Relaxed structures: Y5Si3

In Y5Si3, one Si atom in 12 was replaced by Na or Nb. All runs used one cell of 32 atoms, in which the atoms and the lattice relaxed.

Na substituting for Si in Y5Si3 (P63/mcm), 1 in 12, relaxed in r2SCAN:
{"group": "Amm2", "cell": {"a": 12.786, "b": 14.893, "c": 8.458}, "sites": [["Na", "2b", 0.5, 0, 0.5795], ["Si", "2a", 0, 0, 0.6099], ["Si", "4c", 0.2625, 0, 0.3977], ["Si", "4d", 0, 0.1953, 0.1984], ["Si", "4e", 0.5, 0.1953, 0.199], ["Si", "8f", 0.2461, 0.1953, 0.8038], ["Y", "2a", 0, 0, 0.2459], ["Y", "2b", 0.5, 0, 0.2245], ["Y", "4c", 0.2403, 0, 0.7553], ["Y", "4d", 0, 0.1234, 0.8792], ["Y", "4e", 0.5, 0.1267, 0.8822], ["Y", "8f", 0.1242, 0.1652, 0.5016], ["Y", "8f", 0.2472, 0.1215, 0.1244], ["Y", "8f", 0.3705, 0.1793, 0.4993]]}

Na substituting for Si in Y5Si3 (P63/mcm), 1 in 12, relaxed in PBEsol:
{"group": "Amm2", "cell": {"a": 12.566, "b": 14.715, "c": 8.382}, "sites": [["Na", "2b", 0.5, 0, 0.5825], ["Si", "2a", 0, 0, 0.6091], ["Si", "4c", 0.2611, 0, 0.3978], ["Si", "4d", 0, 0.1962, 0.1983], ["Si", "4e", 0.5, 0.196, 0.2005], ["Si", "8f", 0.2458, 0.1959, 0.803], ["Y", "2a", 0, 0, 0.2456], ["Y", "2b", 0.5, 0, 0.2242], ["Y", "4c", 0.24, 0, 0.7556], ["Y", "4d", 0, 0.1234, 0.8788], ["Y", "4e", 0.5, 0.127, 0.8841], ["Y", "8f", 0.1244, 0.1648, 0.501], ["Y", "8f", 0.2474, 0.1215, 0.124], ["Y", "8f", 0.3702, 0.1792, 0.4991]]}

Na substituting for Si in Y5Si3 (P63/mcm), 1 in 12, relaxed in HSE06:
{"group": "Amm2", "cell": {"a": 12.754, "b": 14.878, "c": 8.44}, "sites": [["Na", "2b", 0.5, 0, 0.5829], ["Si", "2a", 0, 0, 0.6093], ["Si", "4c", 0.261, 0, 0.3975], ["Si", "4d", 0, 0.1956, 0.1985], ["Si", "4e", 0.5, 0.1958, 0.1994], ["Si", "8f", 0.2463, 0.1955, 0.8033], ["Y", "2a", 0, 0, 0.2456], ["Y", "2b", 0.5, 0, 0.2267], ["Y", "4c", 0.2396, 0, 0.7552], ["Y", "4d", 0, 0.1231, 0.8794], ["Y", "4e", 0.5, 0.1267, 0.8838], ["Y", "8f", 0.1242, 0.1654, 0.5014], ["Y", "8f", 0.2473, 0.1213, 0.1236], ["Y", "8f", 0.3709, 0.1788, 0.4987]]}

Nb substituting for Si in Y5Si3 (P63/mcm), 1 in 12, relaxed in r2SCAN:
{"group": "Amm2", "cell": {"a": 12.793, "b": 14.774, "c": 8.422}, "sites": [["Nb", "2b", 0.5, 0, 0.5835], ["Si", "2a", 0, 0, 0.6075], ["Si", "4c", 0.2741, 0, 0.4066], ["Si", "4d", 0, 0.197, 0.2006], ["Si", "4e", 0.5, 0.1954, 0.19], ["Si", "8f", 0.2432, 0.1972, 0.8054], ["Y", "2a", 0, 0, 0.2432], ["Y", "2b", 0.5, 0, 0.2394], ["Y", "4c", 0.254, 0, 0.7585], ["Y", "4d", 0, 0.1227, 0.8808], ["Y", "4e", 0.5, 0.1184, 0.8617], ["Y", "8f", 0.1245, 0.1638, 0.5025], ["Y", "8f", 0.2513, 0.1224, 0.1252], ["Y", "8f", 0.3756, 0.1761, 0.4993]]}

Nb substituting for Si in Y5Si3 (P63/mcm), 1 in 12, relaxed in PBEsol:
{"group": "Amm2", "cell": {"a": 12.543, "b": 14.626, "c": 8.34}, "sites": [["Nb", "2b", 0.5, 0, 0.5822], ["Si", "2a", 0, 0, 0.6077], ["Si", "4c", 0.2752, 0, 0.4077], ["Si", "4d", 0, 0.198, 0.2004], ["Si", "4e", 0.5, 0.1951, 0.1911], ["Si", "8f", 0.2431, 0.1975, 0.8049], ["Y", "2a", 0, 0, 0.2434], ["Y", "2b", 0.5, 0, 0.2384], ["Y", "4c", 0.2529, 0, 0.7585], ["Y", "4d", 0, 0.1228, 0.8807], ["Y", "4e", 0.5, 0.1192, 0.8621], ["Y", "8f", 0.1247, 0.1631, 0.5019], ["Y", "8f", 0.2511, 0.1226, 0.1255], ["Y", "8f", 0.3752, 0.1761, 0.4996]]}

Nb substituting for Si in Y5Si3 (P63/mcm), 1 in 12, relaxed in HSE06:
{"group": "Amm2", "cell": {"a": 12.768, "b": 14.743, "c": 8.404}, "sites": [["Nb", "2b", 0.5, 0, 0.5812], ["Si", "2a", 0, 0, 0.607], ["Si", "4c", 0.2744, 0, 0.4076], ["Si", "4d", 0, 0.1973, 0.2014], ["Si", "4e", 0.5, 0.1958, 0.1907], ["Si", "8f", 0.243, 0.1976, 0.805], ["Y", "2a", 0, 0, 0.2428], ["Y", "2b", 0.5, 0, 0.2398], ["Y", "4c", 0.2543, 0, 0.759], ["Y", "4d", 0, 0.1223, 0.8813], ["Y", "4e", 0.5, 0.1174, 0.8618], ["Y", "8f", 0.1244, 0.1639, 0.5027], ["Y", "8f", 0.2516, 0.122, 0.1245], ["Y", "8f", 0.3755, 0.1764, 0.4992]]}
